Relaxed structures: Sc2C

In Sc2C, one Sc atom in 18 was replaced by Ti, Nb or Ta. All runs used one cell of 27 atoms, in which the atoms and the lattice relaxed.

Ti substituting for Sc in Sc2C (P-3m1), 1 in 18, relaxed in r2SCAN:
{"group": "R3m", "cell": {"a": 9.918, "c": 16.868}, "sites": [["C", "9b", 0.106, 0.2119, 0.2197], ["C", "9b", 0.1105, 0.5553, 0.2213], ["C", "9b", 0.1107, 0.2213, 0.8894], ["Sc", "3a", 0, 0, 0.4819], ["Sc", "3a", 0, 0, 0.8162], ["Sc", "9b", 0.2213, 0.4425, 0.9631], ["Sc", "9b", 0.2218, 0.4436, 0.2938], ["Sc", "9b", 0.2221, 0.111, 0.9628], ["Sc", "18c", 0.0026, 0.3337, 0.8154], ["Ti", "3a", 0, 0, 0.1594]]}

Ti substituting for Sc in Sc2C (P-3m1), 1 in 18, relaxed in PBEsol:
{"group": "R3m", "cell": {"a": 9.812, "c": 16.754}, "sites": [["C", "9b", 0.1063, 0.2125, 0.8866], ["C", "9b", 0.1104, 0.5552, 0.8879], ["C", "9b", 0.1107, 0.2213, 0.556], ["Sc", "3a", 0, 0, 0.1486], ["Sc", "3a", 0, 0, 0.4828], ["Sc", "9b", 0.2213, 0.4425, 0.6298], ["Sc", "9b", 0.2217, 0.4433, 0.9605], ["Sc", "9b", 0.2221, 0.1111, 0.6294], ["Sc", "18c", 0.0027, 0.3339, 0.482], ["Ti", "3a", 0, 0, 0.8257]]}

Ti substituting for Sc in Sc2C (P-3m1), 1 in 18, relaxed in HSE06:
{"group": "R3m", "cell": {"a": 9.902, "c": 16.823}, "sites": [["C", "9b", 0.1055, 0.2111, 0.8862], ["C", "9b", 0.1106, 0.5553, 0.888], ["C", "9b", 0.1107, 0.2214, 0.556], ["Sc", "3a", 0, 0, 0.1484], ["Sc", "3a", 0, 0, 0.4828], ["Sc", "9b", 0.2212, 0.4424, 0.63], ["Sc", "9b", 0.2219, 0.4438, 0.9606], ["Sc", "9b", 0.222, 0.111, 0.6296], ["Sc", "18c", 0.0027, 0.3336, 0.4819], ["Ti", "3a", 0, 0, 0.8263]]}

Ti substituting for Sc in Sc2C (P-3m1), 1 in 18, relaxed in HISS:
{"group": "R3m", "cell": {"a": 9.906, "c": 16.793}, "sites": [["C", "9b", 0.1052, 0.2105, 0.2193], ["C", "9b", 0.1107, 0.5554, 0.2214], ["C", "9b", 0.1107, 0.2214, 0.8894], ["Sc", "3a", 0, 0, 0.4818], ["Sc", "3a", 0, 0, 0.8164], ["Sc", "9b", 0.2212, 0.4424, 0.9633], ["Sc", "9b", 0.222, 0.4439, 0.2939], ["Sc", "9b", 0.222, 0.111, 0.9629], ["Sc", "18c", 0.0027, 0.3335, 0.8152], ["Ti", "3a", 0, 0, 0.1599]]}

Nb substituting for Sc in Sc2C (P-3m1), 1 in 18, relaxed in r2SCAN:
{"group": "R3m", "cell": {"a": 9.93, "c": 16.816}, "sites": [["C", "9b", 0.1057, 0.2114, 0.2195], ["C", "9b", 0.1101, 0.2202, 0.8897], ["C", "9b", 0.1107, 0.5553, 0.221], ["Nb", "3a", 0, 0, 0.1557], ["Sc", "3a", 0, 0, 0.4821], ["Sc", "3a", 0, 0, 0.8168], ["Sc", "9b", 0.2203, 0.4406, 0.9635], ["Sc", "9b", 0.2214, 0.4429, 0.2933], ["Sc", "9b", 0.2217, 0.1109, 0.964], ["Sc", "18c", 0.0009, 0.3371, 0.482]]}

Nb substituting for Sc in Sc2C (P-3m1), 1 in 18, relaxed in PBEsol:
{"group": "R3m", "cell": {"a": 9.823, "c": 16.688}, "sites": [["C", "9b", 0.1061, 0.2121, 0.8867], ["C", "9b", 0.1102, 0.2203, 0.5563], ["C", "9b", 0.1104, 0.5552, 0.8876], ["Nb", "3a", 0, 0, 0.8222], ["Sc", "3a", 0, 0, 0.1486], ["Sc", "3a", 0, 0, 0.4831], ["Sc", "9b", 0.2203, 0.4407, 0.6303], ["Sc", "9b", 0.2213, 0.4427, 0.96], ["Sc", "9b", 0.2218, 0.1109, 0.6306], ["Sc", "18c", 0.0006, 0.337, 0.1486]]}

Nb substituting for Sc in Sc2C (P-3m1), 1 in 18, relaxed in HSE06:
{"group": "R3m", "cell": {"a": 9.914, "c": 16.786}, "sites": [["C", "9b", 0.1055, 0.2109, 0.2199], ["C", "9b", 0.1099, 0.2198, 0.8897], ["C", "9b", 0.1111, 0.5555, 0.2209], ["Nb", "3a", 0, 0, 0.1556], ["Sc", "3a", 0, 0, 0.4821], ["Sc", "3a", 0, 0, 0.8169], ["Sc", "9b", 0.22, 0.44, 0.9632], ["Sc", "9b", 0.2213, 0.4427, 0.2931], ["Sc", "9b", 0.2217, 0.1108, 0.9641], ["Sc", "18c", 0.0006, 0.3375, 0.4821]]}

Nb substituting for Sc in Sc2C (P-3m1), 1 in 18, relaxed in HISS:
{"group": "R3m", "cell": {"a": 9.917, "c": 16.755}, "sites": [["C", "9b", 0.105, 0.2101, 0.8861], ["C", "9b", 0.1101, 0.2201, 0.5564], ["C", "9b", 0.1111, 0.2222, 0.221], ["Nb", "3a", 0, 0, 0.8224], ["Sc", "3a", 0, 0, 0.1487], ["Sc", "3a", 0, 0, 0.4839], ["Sc", "9b", 0.22, 0.4401, 0.6299], ["Sc", "9b", 0.2215, 0.4431, 0.9598], ["Sc", "9b", 0.2216, 0.1108, 0.6309], ["Sc", "18c", 0.0011, 0.3377, 0.1488]]}

Ta substituting for Sc in Sc2C (P-3m1), 1 in 18, relaxed in r2SCAN:
{"group": "R3m", "cell": {"a": 9.927, "c": 16.785}, "sites": [["C", "9b", 0.1051, 0.2102, 0.219], ["C", "9b", 0.1102, 0.2204, 0.89], ["C", "9b", 0.1106, 0.5553, 0.2211], ["Sc", "3a", 0, 0, 0.4819], ["Sc", "3a", 0, 0, 0.8169], ["Sc", "9b", 0.2202, 0.4404, 0.9636], ["Sc", "9b", 0.2214, 0.4428, 0.2933], ["Sc", "9b", 0.2215, 0.1108, 0.9645], ["Sc", "18c", 0.0011, 0.3374, 0.4818], ["Ta", "3a", 0, 0, 0.1557]]}

Ta substituting for Sc in Sc2C (P-3m1), 1 in 18, relaxed in PBEsol:
{"group": "R3m", "cell": {"a": 9.821, "c": 16.66}, "sites": [["C", "9b", 0.1057, 0.2113, 0.2196], ["C", "9b", 0.1102, 0.2205, 0.8898], ["C", "9b", 0.1103, 0.5552, 0.221], ["Sc", "3a", 0, 0, 0.4818], ["Sc", "3a", 0, 0, 0.8165], ["Sc", "9b", 0.2203, 0.4406, 0.9638], ["Sc", "9b", 0.2213, 0.4426, 0.2934], ["Sc", "9b", 0.2215, 0.1108, 0.9644], ["Sc", "18c", 0.0008, 0.3371, 0.4817], ["Ta", "3a", 0, 0, 0.1554]]}

Ta substituting for Sc in Sc2C (P-3m1), 1 in 18, relaxed in HSE06:
{"group": "R3m", "cell": {"a": 9.913, "c": 16.758}, "sites": [["C", "9b", 0.1052, 0.2103, 0.886], ["C", "9b", 0.1101, 0.2201, 0.5567], ["C", "9b", 0.111, 0.5555, 0.8877], ["Sc", "3a", 0, 0, 0.1486], ["Sc", "3a", 0, 0, 0.4837], ["Sc", "9b", 0.22, 0.4401, 0.63], ["Sc", "9b", 0.2214, 0.4428, 0.9599], ["Sc", "9b", 0.2215, 0.1107, 0.6312], ["Sc", "18c", 0.0009, 0.3377, 0.1486], ["Ta", "3a", 0, 0, 0.8219]]}

Ta substituting for Sc in Sc2C (P-3m1), 1 in 18, relaxed in HISS:
{"group": "R3m", "cell": {"a": 9.916, "c": 16.727}, "sites": [["C", "9b", 0.1048, 0.2097, 0.8855], ["C", "9b", 0.1102, 0.2205, 0.5568], ["C", "9b", 0.111, 0.5555, 0.8879], ["Sc", "3a", 0, 0, 0.1485], ["Sc", "3a", 0, 0, 0.484], ["Sc", "9b", 0.2202, 0.4404, 0.6301], ["Sc", "9b", 0.2214, 0.1107, 0.6314], ["Sc", "9b", 0.2216, 0.4433, 0.9599], ["Sc", "18c", 0.0013, 0.3379, 0.1485], ["Ta", "3a", 0, 0, 0.8219]]}
